PbCuAgGeS3Se (P1)

This crystal was modelled from SrAg2GeS3Se (P1) by replacing 50% of the Ag by Cu in an ordered pattern, then replacing Sr by Pb.

How was it computed?
We optimised the atoms and lattice with plane-wave PBEsol in our DFT code. For comparison we relaxed it with the hybrid HSE06 (our DFT code) and the machine-learned potential PET-OMat-S.

Computing times, on virtual CPUs of a shared AMD EPYC server
Method | k-points | One run
PBEsol (our DFT code) | 5×5×6 | 1.7 min on 1 CPU
TASK (GPAW) | 5×5×6 | not given
r2SCAN (GPAW) | 5×5×6 | not given
DD-r2SCANH (our DFT code) | 3×3×3 | 89 s on 1 CPU
HSE06 (our DFT code) | 3×3×3 | 1.7 min on 1 CPU
PET-OMat-S | n/a | under 1 s on 1 CPU
One run is the wall time to compute the 8-atom cell from scratch, at fixed geometry with those k-points, plus any analysis of its bands, orbitals and charges, which differs between methods. One run of DD-r2SCANH (our DFT code) leaves out the run for its permittivity. Semilocal runs correct the energies, forces and stresses of HSE06 (our DFT code) for a coarse k-mesh, and a single run's time leaves them out.

Spin-orbit coupling is left out of the properties listed below, though the crystal holds Pb. The formation energy's elemental references include the S8 molecule. The HSE06 k-mesh is coarse, which can put its gap about 0.05 eV off.

Where are the atoms?
The crystal is triclinic (P1). Its primitive cell in fractional coordinates:
a, b, c = 6.112, 6.126, 6.149 Å; α, β, γ = 111.12°, 117.04°, 99.41°
S 0.0739 0.2244 0.5254
S 0.6558 0.5854 0.5084
S 0.8025 0.2501 0.9413
Ge 0.7236 0.2472 0.5457
Se 0.3469 0.8753 0.1365
Pb 0.2048 0.6728 0.4853
Cu 0.9712 0.9536 0.9096
Ag 0.4007 0.2601 0.9696

What does the calculation predict?
Property | Method and value
Band gap (eV) | PBEsol gives 1.16, HSE06 gives 2.21
Formation energy (eV/atom) | PBEsol gives −0.314, HSE06 gives −0.397, PET-OMat-S gives −0.308
Volume per atom (Å³) | PBEsol gives 21.98, HSE06 gives 23.36, PET-OMat-S gives 23.54
Mean static permittivity | PBEsol gives 23.1
Bulk modulus (GPa) | PBEsol gives 35, HSE06 gives 16, PET-OMat-S gives 19

In PBEsol the gap is indirect; the valence edge is mainly S p and Cu d. r2SCAN in our DFT code has no result, as its relaxation didn't settle in 14 steps.

What is known of its stability?
At 0 K, PBEsol finds no imaginary vibration at the zone centre.